Relaxed structures: Mg2NCl

Shear strain was applied to Mg2NCl between [11-20] and [1-100]. The strain is the decrease of the right angle between them, in hundredths of a radian. Indices refer to the conventional cell of the ordered crystal (R-3m). Only the atoms relaxed in the strained cells.

Mg2NCl (R-3m), +1.5% shear strain between [11-20] and [1-100], relaxed in PBEsol (VASP):
{"group": "P-1", "cell": {"a": 3.264, "b": 3.286, "c": 6.218, "alpha": 74.82, "beta": 74.85, "gamma": 60.65}, "sites": [["Cl", "1c", 0, 0.5, 0], ["Mg", "2i", 0.223, 0.7234, 0.3307], ["N", "1f", 0.5, 0, 0.5]]}

Mg2NCl (R-3m), +3% shear strain between [11-20] and [1-100], relaxed in PBEsol (VASP):
{"group": "P-1", "cell": {"a": 3.243, "b": 3.286, "c": 6.214, "alpha": 74.94, "beta": 75.01, "gamma": 61.29}, "sites": [["Cl", "1c", 0, 0.5, 0], ["Mg", "2i", 0.2228, 0.7239, 0.3307], ["N", "1f", 0.5, 0, 0.5]]}

Mg2NCl (R-3m), +4.5% shear strain between [11-20] and [1-100], relaxed in PBEsol (VASP):
{"group": "P-1", "cell": {"a": 3.222, "b": 3.286, "c": 6.211, "alpha": 75.07, "beta": 75.18, "gamma": 61.95}, "sites": [["Cl", "1c", 0, 0.5, 0], ["Mg", "2i", 0.2224, 0.7245, 0.3306], ["N", "1f", 0.5, 0, 0.5]]}
